Relaxed structures: Ca3LaZn8

One point defect at a time was put into Ca3LaZn8: Ca vacancy (next to 1 Ca, 3 La and 12 Zn); Zn vacancy (site 3 of 4). The perfect cell has 36 atoms. Its lattice was held, and the atoms relaxed.

A neutral Ca vacancy (next to 1 Ca, 3 La and 12 Zn) in Ca3LaZn8 (P3), 36-atom cell, relaxed in r2SCAN:
{"group": "R3", "cell": {"a": 9.708, "c": 26.316}, "sites": [["Ca", "3a", 0, 0, 0.0029], ["Ca", "3a", 0, 0, 0.2026], ["Ca", "3a", 0, 0, 0.3362], ["Ca", "3a", 0, 0, 0.5626], ["Ca", "3a", 0, 0, 0.8709], ["Ca", "9b", 0.0115, 0.3432, 0.1673], ["La", "9b", 0.001, 0.2922, 0.7], ["Zn", "9b", 0.0005, 0.828, 0.7738], ["Zn", "9b", 0.0051, 0.6682, 0.852], ["Zn", "9b", 0.0052, 0.8322, 0.1021], ["Zn", "9b", 0.0212, 0.6871, 0.0201], ["Zn", "9b", 0.024, 0.5355, 0.9351], ["Zn", "9b", 0.1436, 0.3346, 0.9364], ["Zn", "9b", 0.1532, 0.7974, 0.6011], ["Zn", "9b", 0.166, 0.1622, 0.4373]]}

A neutral Ca vacancy (next to 1 Ca, 3 La and 12 Zn) in Ca3LaZn8 (P3), 36-atom cell, relaxed in PBEsol:
{"group": "R3", "cell": {"a": 9.601, "c": 26.113}, "sites": [["Ca", "3a", 0, 0, 0.1288], ["Ca", "3a", 0, 0, 0.4394], ["Ca", "3a", 0, 0, 0.6641], ["Ca", "3a", 0, 0, 0.7968], ["Ca", "3a", 0, 0, 0.9976], ["Ca", "9b", 0.0016, 0.3245, 0.4993], ["La", "9b", 0.0391, 0.3714, 0.966], ["Zn", "9b", 0.0008, 0.6484, 0.3132], ["Zn", "9b", 0.0009, 0.4803, 0.397], ["Zn", "9b", 0.0015, 0.6714, 0.8146], ["Zn", "9b", 0.0039, 0.8379, 0.5626], ["Zn", "9b", 0.0191, 0.5298, 0.732], ["Zn", "9b", 0.1574, 0.8038, 0.3981], ["Zn", "9b", 0.1632, 0.6669, 0.8935], ["Zn", "9b", 0.1672, 0.672, 0.5645]]}

A neutral Zn vacancy (site 3 of 4) in Ca3LaZn8 (P3), 36-atom cell, relaxed in r2SCAN:
35
Lattice="-8.4077 4.8542 0 -8.4077 -4.8542 0 5.6051 0 8.7721" pbc="T T T"
Ca -8.425 4.82 0.022
Zn -9.985 -2.436 1.694
Zn -4.367 -2.444 1.688
Zn -2.8 -0.003 1.702
Zn -14.08 0.154 1.686
Zn -8.483 0.156 1.682
Zn -7 2.418 1.683
Zn -4.203 2.383 1.676
Zn -9.769 2.45 1.697
Ca -5.596 0.007 3.346
Ca -11.204 0.004 3.362
Ca -0.015 -0.015 3.383
Zn -5.539 -3.277 3.902
Zn -8.39 1.624 3.882
Zn -2.813 1.606 3.875
Ca -8.381 -1.633 4.256
Ca -5.595 3.248 4.314
Ca -2.816 -1.629 4.353
Zn -5.567 -1.652 6.021
Zn -9.786 0.822 6.043
Zn -7 0.803 6.007
Zn -4.16 0.784 6.04
Zn -1.417 0.817 6.048
Zn 1.44 0.83 6.019
Zn -2.792 3.203 6.033
Zn -4.176 -4.058 6.085
Zn -0.005 -1.646 6.05
La -8.39 -1.572 7.734
La -5.624 3.205 7.763
La -2.756 -1.659 7.856
Zn -5.592 -3.259 8.216
Zn -8.347 1.589 8.187
Zn -2.788 1.625 8.22
Ca 0.013 0.043 8.748
Ca -5.595 -0.009 8.751

A neutral Zn vacancy (site 3 of 4) in Ca3LaZn8 (P3), 36-atom cell, relaxed in PBEsol:
35
Lattice="-8.3151 4.8007 0 -8.3151 -4.8007 0 5.5434 0 8.7044" pbc="T T T"
Ca -8.324 4.778 0.029
Zn -9.843 -2.385 1.677
Zn -4.29 -2.415 1.67
Zn -2.772 0.001 1.682
Zn -13.912 0.123 1.67
Zn -8.393 0.114 1.665
Zn -9.677 2.419 1.678
Zn -6.927 2.392 1.667
Zn -4.161 2.374 1.661
Ca -11.084 0.005 3.339
Ca -5.536 0.002 3.317
Ca -0.012 -0.01 3.35
Zn -8.3 1.604 3.848
Zn -2.78 1.592 3.843
Zn -5.484 -3.239 3.866
Ca -8.291 -1.614 4.24
Ca -2.782 -1.608 4.317
Ca -5.535 3.207 4.285
Zn -4.13 -4.016 6.042
Zn -5.512 -1.626 5.981
Zn -0.002 -1.619 6.003
Zn -9.682 0.808 5.999
Zn -6.917 0.791 5.964
Zn -4.124 0.777 5.997
Zn -1.394 0.804 6.003
Zn 1.412 0.812 5.981
Zn -2.76 3.179 5.992
La -8.3 -1.561 7.672
La -5.557 3.176 7.695
La -2.735 -1.636 7.768
Zn -8.261 1.575 8.131
Zn -5.534 -3.219 8.159
Zn -2.76 1.606 8.161
Ca -5.539 -0.005 8.688
Ca 0.006 0.031 8.691
